Computed properties of Fe3CoPdMn (P3m1)

This crystal was modelled from Fe3CoPdNi (P3m1; itself made from CoFe by substitution) by replacing Ni by Mn.

PBEsol: plane-wave DFT (VASP), gave the structure
HSE06: hybrid DFT (our DFT code), at the PBEsol geometry

Computing times, on virtual CPUs of a shared AMD EPYC server
Method | k-points | One run
PBEsol (VASP) | 11×11×8 | not given
MS-PBEl (VASP) | 11×11×8 | not given
r2SCAN (our DFT code) | 11×11×8 | 1.7 min on 1 CPU
HSE06 (our DFT code) | 9×9×7 | 89 s on 12 CPUs
HISS (our DFT code) | 9×9×7 | 88 s on 12 CPUs
PBEsol+DMFT (w2dynamics) | 14×14×10 | not given
One run is the wall time to compute the 6-atom cell from scratch, at fixed geometry with those k-points, plus any analysis of its bands, orbitals and charges, which differs between methods. DMFT's k-points and times are for primitive cells, which can have fewer atoms, and one run covers its bands and all the iterations of its loop.

The formation energy's elemental references include antiferromagnetic fcc Mn. The anisotropy is the energy with the spins across an axis, as a mean over such directions, less that with them along it. Here that axis is the crystal's main axis of symmetry. It is the spin-orbit part alone, with no dipolar or shape energy, for a perfectly ordered crystal at 0 K, from the magnetic force theorem on a finer k-mesh than the one listed (in the first method, 18×18×13). In tests on 17 metals, PBEsol gave the measured sign for 16, but came within a factor of two for only 10. HSE06 tends to make a metal's bands too wide and its moments too large, so a GGA is often nearer to measurement. Bulk Fe3CoPdMn was computed with parallel spins. At its relaxed geometry under PBEsol, the lower of two antiparallel starts ends within 15 meV per magnetic atom, so the true order is left open.

The crystal is trigonal (P3m1). Its primitive cell in JSON:
{"lattice_angstrom": [[4.0437, 0.0, 0.0], [-2.0219, 3.502, 0.0], [0.0, 0.0, 5.0567]], "species": ["Fe", "Fe", "Fe", "Co", "Mn", "Pd"], "fractional": [[0.0, 0.0, 0.9994], [0.3333, 0.6667, 0.8255], [0.6667, 0.3333, 0.1624], [0.6667, 0.3333, 0.6998], [0.3333, 0.6667, 0.3156], [0.0, 0.0, 0.4974]]}

Formation energy (eV/atom): PBEsol gives 0.131
Spin moment per atom (μB): PBEsol gives 2.07, HSE06 gives 2.44
Volume per atom (Å³): PBEsol gives 11.93
Magnetocrystalline anisotropy (positive for an easy axis), in meV/atom: PBEsol gives −0.116

It has no band gap in PBEsol, and the states at the Fermi level are mainly Fe d and Co d. It has none in HSE06 or HISS either. r2SCAN in our DFT code disagrees on the magnetocrystalline anisotropy (positive for an easy axis), giving −0.003 meV/atom. LDA in our DFT code disagrees on the magnetocrystalline anisotropy (positive for an easy axis), giving −0.018 meV/atom. Dynamical mean-field theory (PBEsol+DMFT in w2dynamics; U = 7.3 eV and J = 0.88 eV on Co d; U = 6.6 eV and J = 0.82 eV on Fe d; U = 6 eV and J = 0.76 eV on Mn d; U = 5.1 eV and J = 0.7 eV on Pd d) describes the paramagnet at 600 K. Such results depend on U and J. The paramagnet is a bad metal, in which d electrons of Fe and Mn scatter too strongly to form quasiparticles, so it has no mass enhancement. It has unscreened d moments of up to 3.3 μB.

At 0 K, the machine-learned potential PET-OMat-S finds no imaginary vibration in a supercell of 48 atoms. In PBEsol it is unstable against its elements.